Relaxed structures: FeCoSi

In FeCoSi, one Si atom in 8 was replaced by Al or Ge. All runs used one cell of 24 atoms, in which the atoms and the lattice relaxed.

FeCoSi (Pnma), spin-polarized, relaxed in HSE06 (doubtful):
{"group": "Pnma", "cell": {"a": 4.924, "b": 3.931, "c": 7.126}, "sites": [["Co", "4c", 0.1904, 0.25, 0.5761], ["Fe", "4c", 0.0126, 0.25, 0.253], ["Si", "4c", 0.199, 0.25, 0.918]]}

FeCoSi (Pnma), spin-polarized, relaxed in HISS (doubtful):
{"group": "Pnma", "cell": {"a": 4.937, "b": 3.929, "c": 7.137}, "sites": [["Co", "4c", 0.1904, 0.75, 0.5796], ["Fe", "4c", 0.0119, 0.75, 0.255], ["Si", "4c", 0.1943, 0.75, 0.9231]]}

Al substituting for Si in FeCoSi (Pnma), 1 in 8, spin-polarized, relaxed in PBEsol:
24
Lattice="-4.8004 3.7521 -0.0228 4.8004 3.7521 0.0228 -0.0334 3.7521 -7.0701" pbc="T T T"
Co -1.602 8.442 -6.64
Co 3.173 8.442 -6.579
Si 0.916 4.69 -6.322
Si 0.847 8.442 -6.345
Fe -0.244 6.546 -5.456
Fe 4.556 6.587 -5.434
Fe -2.645 6.538 -5.223
Fe 2.156 6.594 -5.2
Si -1.443 4.69 -4.265
Al -1.442 8.442 -4.23
Co 0.835 4.69 -3.991
Co 0.949 8.442 -3.992
Co -0.808 2.866 -3.034
Co -0.808 6.515 -3.034
Si 1.501 2.843 -2.827
Si 1.501 6.537 -2.827
Fe -2.217 4.69 -1.921
Fe 2.587 4.69 -1.842
Fe -4.61 4.69 -1.694
Fe 0.191 4.69 -1.61
Si -0.99 2.809 -0.708
Si -0.99 6.571 -0.708
Co 1.493 2.804 -0.469
Co 1.493 6.577 -0.469

Al substituting for Si in FeCoSi (Pnma), 1 in 8, spin-polarized, relaxed in HSE06 (doubtful):
24
Lattice="-4.9364 3.9468 -0.0087 4.9364 3.9468 0.0087 -0.0132 3.9468 -7.1381" pbc="T T T"
Co -1.552 4.933 -6.594
Co -1.547 8.88 -6.633
Si 0.997 4.933 -6.54
Si 0.94 8.88 -6.543
Fe -2.549 6.887 -5.411
Fe 2.387 6.926 -5.403
Fe -0.075 6.9 -5.323
Fe 4.862 6.914 -5.314
Al -1.512 8.88 -4.153
Si -1.511 4.933 -4.149
Co 0.88 4.933 -4.119
Co 0.986 8.88 -4.109
Co -0.912 3.001 -3.002
Si 1.512 2.979 -3
Co -0.912 6.866 -3.002
Si 1.512 6.888 -3
Fe -4.875 4.933 -1.832
Fe -2.418 4.933 -1.764
Fe 0.064 4.933 -1.793
Fe 2.517 4.933 -1.718
Si -0.989 2.955 -0.583
Si -0.989 6.912 -0.583
Co 1.514 2.958 -0.545
Co 1.514 6.909 -0.545

Ge substituting for Si in FeCoSi (Pnma), 1 in 8, spin-polarized, relaxed in PBEsol:
24
Lattice="-4.8203 3.7391 -0.0277 4.8203 3.7391 0.0277 -0.0403 3.7391 -7.0625" pbc="T T T"
Co -1.61 8.413 -6.632
Co 3.204 8.413 -6.586
Si 0.893 8.413 -6.357
Si 0.901 4.674 -6.349
Fe -0.228 6.53 -5.469
Fe 4.592 6.557 -5.441
Fe -2.665 6.529 -5.179
Fe 2.155 6.558 -5.152
Si -1.438 4.674 -4.293
Ge -1.422 8.413 -4.267
Co 0.834 4.674 -3.985
Co 0.935 8.413 -3.985
Co -0.886 2.84 -3.055
Co -0.886 6.508 -3.055
Si 1.396 2.816 -2.765
Si 1.396 6.532 -2.765
Fe -2.217 4.674 -1.924
Fe 2.601 4.674 -1.883
Fe -4.629 4.674 -1.64
Fe 0.187 4.674 -1.593
Si -0.95 2.801 -0.721
Si -0.95 6.546 -0.721
Co -3.259 2.807 -0.48
Co 1.562 2.802 -0.452

Ge substituting for Si in FeCoSi (Pnma), 1 in 8, spin-polarized, relaxed in HSE06 (doubtful):
24
Lattice="-4.95 3.9224 -0.0653 4.95 3.9224 0.0653 -0.096 3.9224 -7.1591" pbc="T T T"
Co -1.576 8.825 -6.708
Co -1.659 4.903 -6.616
Si 0.906 8.825 -6.577
Si 0.925 4.903 -6.547
Fe -2.613 6.838 -5.415
Fe -0.13 6.853 -5.372
Fe 2.337 6.89 -5.35
Fe 4.82 6.875 -5.307
Ge -1.515 8.825 -4.257
Si -1.516 4.903 -4.225
Co 0.9 4.903 -4.075
Co 0.93 8.825 -4.133
Co -1.07 3.009 -3.054
Co -1.07 6.797 -3.054
Si 1.335 2.914 -2.886
Si 1.335 6.892 -2.886
Fe -4.9 4.903 -1.85
Fe -2.421 4.903 -1.795
Fe 0.029 4.903 -1.792
Fe 2.505 4.903 -1.761
Co -3.355 2.945 -0.562
Si -0.947 2.881 -0.627
Si -0.947 6.925 -0.627
Co 1.595 2.939 -0.497

Ge substituting for Si in FeCoSi (Pnma), 1 in 8, spin-polarized, relaxed in HISS (doubtful):
24
Lattice="-5.0237 3.947 -0.0668 5.0237 3.947 0.0668 -0.0988 3.947 -7.1528" pbc="T T T"
Co -1.626 8.881 -6.696
Co -1.712 4.934 -6.608
Si 0.911 4.934 -6.606
Si 0.899 8.881 -6.619
Fe -2.626 6.864 -5.43
Fe -0.12 6.884 -5.358
Fe 2.398 6.951 -5.364
Fe 4.904 6.93 -5.291
Ge -1.557 8.881 -4.258
Si -1.493 4.934 -4.19
Co 0.912 4.934 -4.125
Co 0.954 8.881 -4.117
Co -1.079 3.021 -2.979
Co -1.079 6.846 -2.979
Si 1.394 2.975 -2.943
Si 1.394 6.892 -2.943
Fe -4.986 4.934 -1.883
Fe -2.487 4.934 -1.791
Fe 0.044 4.934 -1.793
Fe 2.497 4.934 -1.74
Co -3.402 2.969 -0.591
Si -0.986 2.932 -0.535
Co 1.622 2.952 -0.525
Si -0.986 6.935 -0.535
